Relaxed structures: Mg2As2O7

A uniaxial stress strained Mg2As2O7 along [100]. Positive strain is tensile. The atoms and the rest of the lattice relaxed, so that the only stress is the imposed one.

Mg2As2O7 (C2/m), -1.6% uniaxial strain along [100], relaxed in PBEsol (VASP):
{"group": "C2/m", "cell": {"a": 6.37, "b": 8.665, "c": 4.815, "beta": 102.03}, "sites": [["As", "4i", 0.2438, 0, 0.8952], ["Mg", "4h", 0, 0.3094, 0.5], ["O", "2a", 0, 0, 0], ["O", "4i", 0.0883, 0.5, 0.7753], ["O", "8j", 0.2357, 0.166, 0.7064]]}

Mg2As2O7 (C2/m), -0.8% uniaxial strain along [100], relaxed in PBEsol (VASP):
{"group": "C2/m", "cell": {"a": 6.422, "b": 8.638, "c": 4.808, "beta": 102.26}, "sites": [["As", "4i", 0.2422, 0, 0.8966], ["Mg", "4h", 0, 0.3096, 0.5], ["O", "2a", 0, 0, 0], ["O", "4i", 0.0896, 0.5, 0.7745], ["O", "8j", 0.2358, 0.1661, 0.7067]]}

Mg2As2O7 (C2/m), +0.8% uniaxial strain along [100], relaxed in PBEsol (VASP):
{"group": "C2/m", "cell": {"a": 6.526, "b": 8.591, "c": 4.794, "beta": 102.73}, "sites": [["As", "4i", 0.2392, 0, 0.8991], ["Mg", "4h", 0, 0.3098, 0.5], ["O", "2a", 0, 0, 0], ["O", "4i", 0.092, 0.5, 0.7731], ["O", "8j", 0.2357, 0.1661, 0.7073]]}

Mg2As2O7 (C2/m), +1.6% uniaxial strain along [100], relaxed in PBEsol (VASP):
{"group": "C2/m", "cell": {"a": 6.577, "b": 8.571, "c": 4.788, "beta": 102.96}, "sites": [["As", "4i", 0.2377, 0, 0.9002], ["Mg", "4h", 0, 0.3099, 0.5], ["O", "2a", 0, 0, 0], ["O", "4i", 0.093, 0.5, 0.7725], ["O", "8j", 0.2354, 0.1661, 0.7074]]}

Mg2As2O7 (C2/m), +1.6% uniaxial strain along [100], other dimensions held, relaxed in PBEsol (VASP):
{"group": "C2/m", "cell": {"a": 6.577, "b": 8.613, "c": 4.804, "beta": 102.68}, "sites": [["As", "4i", 0.2381, 0, 0.8999], ["Mg", "4h", 0, 0.31, 0.5], ["O", "2a", 0, 0, 0], ["O", "4i", 0.0936, 0.5, 0.7735], ["O", "8j", 0.2354, 0.1654, 0.7072]]}
